Relaxed structures: HfZr2N3

Films of HfZr2N3 with (010) faces were cut to different thicknesses. Each has the bulk's composition, and bare surfaces. The in-plane lattice was held at the bulk's, and all atoms relaxed.

HfZr2N3 (Immm), relaxed in r2SCAN (VASP):
{"group": "Immm", "cell": {"a": 3.224, "b": 4.558, "c": 9.699}, "sites": [["Hf", "2d", 0, 0.5, 0], ["N", "2a", 0, 0, 0], ["N", "4i", 0, 0, 0.3402], ["Zr", "4j", 0, 0.5, 0.3314]]}

The (010) surface of HfZr2N3 (Immm), 4.5 Å film, relaxed in r2SCAN (VASP):
12
Lattice="9.6979 0 0 0 3.224 0 0 0 15.267" pbc="T T F"
N 1.55 1.612 6.451
N 4.849 1.612 6.511
N 8.148 1.612 6.451
Hf 0 0 6.595
Zr 3.216 0 6.57
Zr 6.482 0 6.57
Zr 1.633 1.612 8.697
Hf 4.849 1.612 8.672
Zr 8.065 1.612 8.697
N 0 0 8.756
N 3.299 0 8.816
N 6.399 0 8.816

The (010) surface of HfZr2N3 (Immm), 4.5 Å film, relaxed in PBEsol (Quantum ESPRESSO):
12
Lattice="9.6272 0 0 0 3.205 0 0 0 15.267" pbc="T T F"
N 1.556 1.603 6.466
N 4.814 1.603 6.508
N 8.072 1.603 6.466
Hf 0 0 6.597
Zr 3.197 0 6.576
Zr 6.43 0 6.576
Zr 1.616 1.603 8.691
Hf 4.814 1.603 8.669
Zr 8.011 1.603 8.691
N 0 0 8.759
N 3.258 0 8.801
N 6.369 0 8.801

The (010) surface of HfZr2N3 (Immm), 6.8 Å film, relaxed in r2SCAN (VASP):
18
Lattice="9.6979 0 0 0 3.224 0 0 0 17.5339" pbc="T T F"
N 1.549 1.612 6.383
N 8.148 1.612 6.383
N 4.849 1.612 6.454
Hf 0 0 6.635
Zr 3.207 0 6.609
Zr 6.49 0 6.609
N 0 0 8.767
N 3.303 0 8.767
N 6.395 0 8.767
Zr 1.657 1.612 8.767
Hf 4.849 1.612 8.767
Zr 8.041 1.612 8.767
Hf 0 0 10.898
Zr 3.207 0 10.925
Zr 6.49 0 10.925
N 4.849 1.612 11.079
N 1.549 1.612 11.151
N 8.148 1.612 11.151

The (010) surface of HfZr2N3 (Immm), 9.1 Å film, relaxed in r2SCAN (VASP):
24
Lattice="9.6979 0 0 0 3.224 0 0 0 19.8009" pbc="T T F"
N 1.552 1.612 6.427
N 8.146 1.612 6.427
N 4.849 1.612 6.472
Hf 0 0 6.624
Zr 3.218 0 6.569
Zr 6.48 0 6.569
N 0 0 8.745
N 3.304 0 8.716
N 6.394 0 8.716
Zr 1.645 1.612 8.788
Hf 4.849 1.612 8.771
Zr 8.053 1.612 8.788
Hf 0 0 11.03
Zr 3.204 0 11.013
Zr 6.494 0 11.013
N 1.545 1.612 11.085
N 4.849 1.612 11.056
N 8.153 1.612 11.085
Zr 1.631 1.612 13.232
Hf 4.849 1.612 13.177
Zr 8.067 1.612 13.232
N 0 0 13.329
N 3.297 0 13.374
N 6.401 0 13.374
